Relaxed structures: Bi2O2Se

Shear strain was applied to Bi2O2Se between [100] and [001]. The strain is the decrease of the right angle between them, in hundredths of a radian. Only the atoms relaxed in the strained cells.

Bi2O2Se (I4/mmm), relaxed in SCAN (VASP):
{"group": "I4/mmm", "cell": {"a": 3.887, "c": 12.269}, "sites": [["Bi", "4e", 0, 0, 0.3529], ["O", "4d", 0, 0.5, 0.25], ["Se", "2a", 0, 0, 0]]}

Bi2O2Se (I4/mmm), relaxed in optB88-vdW (SIESTA):
{"group": "I4/mmm", "cell": {"a": 3.944, "c": 12.432}, "sites": [["Bi", "4e", 0, 0, 0.3541], ["O", "4d", 0, 0.5, 0.25], ["Se", "2a", 0, 0, 0]]}

Bi2O2Se (I4/mmm), +1.2% shear strain between [100] and [001], relaxed in r2SCAN (VASP):
{"group": "C2/m", "cell": {"a": 12.846, "b": 3.897, "c": 3.897, "beta": 106.97}, "sites": [["Bi", "4i", 0.1473, 0.5, 0.6537], ["O", "4i", 0.25, 0.5, 0.2492], ["Se", "2a", 0, 0, 0]]}

Bi2O2Se (I4/mmm), +1.2% shear strain between [100] and [001], relaxed in PBEsol (VASP):
{"group": "C2/m", "cell": {"a": 12.708, "b": 3.874, "c": 3.874, "beta": 107.06}, "sites": [["Bi", "4i", 0.1456, 0.5, 0.651], ["O", "4i", 0.25, 0.5, 0.2493], ["Se", "2a", 0, 0, 0]]}

Bi2O2Se (I4/mmm), +1.2% shear strain between [100] and [001], relaxed in SCAN (VASP):
{"group": "C2/m", "cell": {"a": 12.826, "b": 3.887, "c": 3.887, "beta": 106.95}, "sites": [["Bi", "4i", 0.1471, 0.5, 0.6532], ["O", "4i", 0.25, 0.5, 0.2494], ["Se", "2a", 0, 0, 0]]}

Bi2O2Se (I4/mmm), +1.2% shear strain between [100] and [001], relaxed in optB88-vdW (SIESTA):
{"group": "C2/m", "cell": {"a": 12.996, "b": 3.945, "c": 3.945, "beta": 106.98}, "sites": [["Bi", "4i", 0.1459, 0.5, 0.6508], ["O", "4i", 0.25, 0.5, 0.2494], ["Se", "2a", 0, 0, 0]]}

Bi2O2Se (I4/mmm), +2.4% shear strain between [100] and [001], relaxed in r2SCAN (VASP):
{"group": "C2/m", "cell": {"a": 12.802, "b": 3.897, "c": 3.897, "beta": 106.34}, "sites": [["Bi", "4i", 0.1473, 0.5, 0.6598], ["O", "4i", 0.2499, 0.5, 0.2484], ["Se", "2a", 0, 0, 0]]}

Bi2O2Se (I4/mmm), +2.4% shear strain between [100] and [001], relaxed in PBEsol (VASP):
{"group": "C2/m", "cell": {"a": 12.664, "b": 3.874, "c": 3.874, "beta": 106.43}, "sites": [["Bi", "4i", 0.1457, 0.5, 0.6563], ["O", "4i", 0.2499, 0.5, 0.2486], ["Se", "2a", 0, 0, 0]]}

Bi2O2Se (I4/mmm), +2.4% shear strain between [100] and [001], relaxed in SCAN (VASP):
{"group": "C2/m", "cell": {"a": 12.782, "b": 3.887, "c": 3.888, "beta": 106.33}, "sites": [["Bi", "4i", 0.1471, 0.5, 0.6591], ["O", "4i", 0.2499, 0.5, 0.2485], ["Se", "2a", 0, 0, 0]]}

Bi2O2Se (I4/mmm), +2.4% shear strain between [100] and [001], relaxed in optB88-vdW (SIESTA):
{"group": "C2/m", "cell": {"a": 12.952, "b": 3.945, "c": 3.945, "beta": 106.35}, "sites": [["Bi", "4i", 0.1459, 0.5, 0.6557], ["O", "4i", 0.2499, 0.5, 0.2489], ["Se", "2a", 0, 0, 0]]}

Bi2O2Se (I4/mmm), +3.6% shear strain between [100] and [001], relaxed in r2SCAN (VASP):
{"group": "C2/m", "cell": {"a": 12.758, "b": 3.897, "c": 3.897, "beta": 105.71}, "sites": [["Bi", "4i", 0.1472, 0.5, 0.6658], ["O", "4i", 0.2499, 0.5, 0.2476], ["Se", "2a", 0, 0, 0]]}

Bi2O2Se (I4/mmm), +3.6% shear strain between [100] and [001], relaxed in PBEsol (VASP):
{"group": "C2/m", "cell": {"a": 12.62, "b": 3.874, "c": 3.875, "beta": 105.81}, "sites": [["Bi", "4i", 0.1456, 0.5, 0.6614], ["O", "4i", 0.2499, 0.5, 0.2479], ["Se", "2a", 0, 0, 0]]}

Bi2O2Se (I4/mmm), +3.6% shear strain between [100] and [001], relaxed in SCAN (VASP):
{"group": "C2/m", "cell": {"a": 12.738, "b": 3.887, "c": 3.888, "beta": 105.7}, "sites": [["Bi", "4i", 0.1471, 0.5, 0.6649], ["O", "4i", 0.2499, 0.5, 0.2478], ["Se", "2a", 0, 0, 0]]}

Bi2O2Se (I4/mmm), +3.6% shear strain between [100] and [001], relaxed in optB88-vdW (SIESTA):
{"group": "C2/m", "cell": {"a": 12.907, "b": 3.945, "c": 3.945, "beta": 105.72}, "sites": [["Bi", "4i", 0.1459, 0.5, 0.6606], ["O", "4i", 0.2499, 0.5, 0.2483], ["Se", "2a", 0, 0, 0]]}
